Relaxed structures: Ge7Si3

In Ge7Si3, one Si atom in 9 (site 2 of 3) was replaced by Ga, As or In. All runs used one cell of 30 atoms, in which the atoms and the lattice relaxed.

Ge7Si3 (Cm), relaxed in PBEsol (GPAW):
{"group": "Cm", "cell": {"a": 6.871, "b": 3.97, "c": 16.307, "beta": 98.03}, "sites": [["Ge", "2a", 0.101, 0.5, 0.8033], ["Ge", "2a", 0.1519, 0.5, 0.9556], ["Ge", "2a", 0.1998, 0, 0.5994], ["Ge", "2a", 0.2503, 0, 0.7514], ["Ge", "2a", 0.2985, 0.5, 0.3951], ["Ge", "2a", 0.3492, 0.5, 0.5475], ["Ge", "2a", 0.3991, 0, 0.1978], ["Si", "2a", 0.0014, 0, 0.004], ["Si", "2a", 0.0497, 0, 0.1491], ["Si", "2a", 0.449, 0, 0.3468]]}

Ga substituting for Si (site 2 of 3) in Ge7Si3 (Cm), 1 in 9, relaxed in PBEsol (GPAW):
30
Lattice="5.9672 -3.4452 0.0006 5.9705 3.4508 0.0003 -1.9879 1.1477 16.1195" pbc="T T T"
Si 0.007 0.004 0.06
Si 3.979 -0.007 0.061
Si 7.955 0.006 0.062
Si 3.979 0.004 2.411
Si 7.961 0.002 2.412
Si 5.968 3.45 2.411
Ge 1.99 -1.149 3.201
Ge 5.969 -1.147 3.201
Ge 3.982 2.299 3.159
Si 1.99 -1.149 5.628
Si 5.969 -1.147 5.628
Ga 3.981 2.3 5.614
Ge 3.982 -2.271 6.351
Ge 1.97 1.134 6.351
Ge 5.997 1.136 6.351
Ge 3.979 -2.28 8.812
Ge 1.976 1.142 8.811
Ge 5.981 1.145 8.811
Ge 3.98 0.012 9.658
Ge 7.969 -0.002 9.652
Ge 5.962 3.445 9.658
Ge 3.977 0.008 12.116
Ge 7.961 0.002 12.108
Ge 5.964 3.45 12.116
Ge 5.97 -1.145 12.942
Ge 7.959 2.3 12.942
Ge 3.978 2.302 12.956
Ge 5.974 -1.145 15.408
Ge 3.978 2.302 15.417
Ge 7.961 2.297 15.408

As substituting for Si (site 2 of 3) in Ge7Si3 (Cm), 1 in 9, relaxed in PBEsol (GPAW):
30
Lattice="5.9945 -3.4609 0.0068 5.9888 3.4511 0.0034 -1.9845 1.1458 16.1123" pbc="T T T"
Si 3.991 0.002 0.06
Si 7.991 -0.008 0.062
Si 5.983 3.451 0.06
Si 0.012 0.004 2.4
Si 3.997 -0.016 2.404
Si 7.978 -0.001 2.408
Ge 3.99 2.302 3.11
Ge 1.999 -1.152 3.16
Ge 5.992 -1.158 3.163
Si 2.009 -1.152 5.556
Si 5.997 -1.167 5.56
As 3.999 2.297 5.602
Ge 4.001 -2.226 6.393
Ge 1.928 1.105 6.39
Ge 6.071 1.101 6.388
Ge 2.007 1.148 8.844
Ge 5.997 1.143 8.845
Ge 9.993 1.136 8.851
Ge 0.007 -0.003 9.665
Ge 4.001 -0.008 9.669
Ge 7.992 -0.009 9.674
Ge 4.008 -0.01 12.128
Ge 8.005 -0.016 12.135
Ge 6.001 3.442 12.128
Ge 2.01 -1.16 12.947
Ge 6.004 -1.164 12.95
Ge 4.006 2.293 12.95
Ge 2.011 -1.159 15.411
Ge 6.004 -1.166 15.414
Ge 4.007 2.292 15.416

In substituting for Si (site 2 of 3) in Ge7Si3 (Cm), 1 in 9, relaxed in PBEsol (GPAW):
30
Lattice="5.9927 -3.4599 0.0005 5.9961 3.4658 0.0002 -1.9965 1.1527 16.1888" pbc="T T T"
Si 0.014 0.01 0.04
Si 3.995 -0.015 0.04
Si 7.984 0.009 0.042
Si 0.01 0.006 2.392
Si 3.996 -0.01 2.392
Si 7.985 0.008 2.393
Ge 4.001 2.309 3.051
Ge 5.995 -1.151 3.208
Ge 7.994 2.311 3.208
Si 5.995 -1.151 5.645
In 3.997 2.311 5.638
Si 7.994 2.311 5.645
Ge 3.999 -2.176 6.427
Ge 1.887 1.086 6.426
Ge 6.113 1.089 6.426
Ge 3.996 -2.278 8.881
Ge 1.975 1.14 8.881
Ge 6.014 1.146 8.879
Ge 3.996 0.018 9.721
Ge 8.007 -0.005 9.709
Ge 5.982 3.458 9.721
Ge 3.993 0.014 12.182
Ge 7.999 0 12.166
Ge 5.984 3.462 12.182
Ge 5.998 -1.148 12.993
Ge 3.992 2.314 13.021
Ge 7.993 2.307 12.993
Ge 6.004 -1.147 15.461
Ge 3.991 2.314 15.48
Ge 7.995 2.302 15.461
